Trigonal Hf2ZrTiCl12 from first principles

This crystal was derived from HfZrCl6 (P-31m; itself made from ZrCl3 by substitution) by replacing 50% of the Zr by Ti in an ordered pattern. Its cell repeats the parent's along one axis only, so it is a superlattice, whose gap and energy can be far from those of a well-mixed alloy.

VASP relaxed the cell in PBE+D3(BJ), with PBE PAW potentials (Cl, Ti_sv, Zr_sv, Hf_pv), a 450 eV cutoff, Gaussian smearing of 0.1 eV. That geometry also served for r2SCAN+D3(BJ) (our DFT code). A copy was also relaxed with LDA (our DFT code).

Computing times, on virtual CPUs of a shared Intel Xeon (Granite Rapids) server
Method | k-points | One run
PBE+D3(BJ) (VASP) | 6×6×3 | not given
LDA (our DFT code) | 6×6×3 | 2.1 min on 1 CPU
r2SCAN+D3(BJ) (our DFT code) | 6×6×3 | 4.9 min on 2 CPUs
HSE06 (our DFT code) | 3×3×2 | 5.3 min on 4 CPUs
One run is the wall time to compute the 16-atom cell from scratch, at fixed geometry with those k-points, plus any analysis of its bands, orbitals and charges, which differs between methods.

The density of states is a broadened average over interpolated bands, and can be 20% or more from the value at the Fermi level itself. The spins were started parallel, and another order may lie lower. A review of the runs doubts the spin moment per atom, as the k-mesh, or the interpolation on it, may be too coarse.

The crystal is trigonal (P-31m). Its primitive cell in extended XYZ format, in Å:
16
Lattice="6.3003 0 0 -3.1501 5.4562 0 0 0 11.8474" pbc="T T T"
Cl 4.307 0 4.414
Cl 4.27 0 10.406
Cl 2.154 3.73 1.51
Cl 2.135 3.698 7.365
Cl 1.993 0 1.51
Cl 2.031 0 7.365
Cl 0.996 1.726 4.414
Cl 1.015 1.759 10.406
Cl -2.154 3.73 4.414
Cl -2.135 3.698 10.406
Cl -0.996 1.726 1.51
Cl -1.015 1.759 7.365
Ti 0 0 2.962
Zr 0 0 8.886
Hf 0 0 0.063
Hf 0 0 5.861

Formation energy (eV/atom): PBE+D3(BJ) gives −1.824, LDA gives −1.944
Spin moment per atom (μB): PBE+D3(BJ) gives 0.04, r2SCAN+D3(BJ) gives 0.04, LDA gives 0.04
Volume per atom (Å³): PBE+D3(BJ) gives 25.45, LDA gives 23.69
Density of states within 0.4 eV of E_F (states/eV per atom): PBE+D3(BJ) gives 0.30, r2SCAN+D3(BJ) gives 0.25, LDA gives 0.31

It has no band gap in PBE+D3(BJ), and the states at the Fermi level are mainly Ti d.